Crystal record: ScZr7 (Immm)

The starting structure is a calculated one from the Alexandria database (agm005547848).

The geometry is from r2SCAN (our DFT code, 500 eV cutoff) under symmetry constraints. Single-point runs followed with the hybrid HSE06 (our DFT code). Values from PBEsol (our DFT code) and the machine-learned potential PET-OMAD-S follow a separate relaxation.

Computing times, on virtual CPUs of a shared AMD EPYC server
Method | k-points | One run
r2SCAN (our DFT code) | 13×13×13 | 2 min on 4 CPUs
r2SCAN (VASP) | 13×13×13 | not given
PBEsol (our DFT code) | 13×13×13 | 2.1 min on 2 CPUs
r2SCAN+SOC (our DFT code) | 13×13×13 | 4.2 min on 8 CPUs
HSE06 (our DFT code) | 12×12×12 | 2.6 min on 16 CPUs
HISS (our DFT code) | 12×12×12 | 4 min on 16 CPUs
PET-OMAD-S | n/a | under 1 s on 1 CPU
One run is the wall time to compute the 8-atom cell from scratch, at fixed geometry with those k-points, plus any analysis of its bands, orbitals and charges, which differs between methods.

HSE06 tends to make a metal's bands too wide and its moments too large, so a GGA is often nearer to measurement. The density of states is a broadened average over interpolated bands, and can be 20% or more from the value at the Fermi level itself.

Orthorhombic, Immm (No. 71), with a = 3.170 Å, b = 9.913 Å, c = 11.969 Å
Sc 2a (0, 0, 0)
Zr 2d (0, 1/2, 0), 4j (1/2, 0, 0.2466), 8l (0, 0.235, 0.3706)

Property | r2SCAN | HSE06 | PBEsol | PET-OMAD-S
Formation energy (eV/atom) | −0.012 | n/a | −0.009 | −0.006
Volume per atom (Å³) | 23.51 | n/a | 22.49 | 22.47
Bulk modulus (GPa) | n/a | n/a | 89 | 81
Density of states at E_F (states/eV per atom) | 0.66 | 0.44 | 0.80 | n/a
Shear modulus (GPa) | n/a | n/a | 43 | 28
Debye temperature from elasticity (K) | n/a | n/a | 307 | 251
Highest phonon at Γ (cm⁻¹) | n/a | n/a | 179 | 176

It has no band gap in r2SCAN, and the states at the Fermi level are mainly Zr d. It has none in HSE06 or HISS either.

At 0 K, PBEsol finds no imaginary vibration at the zone centre.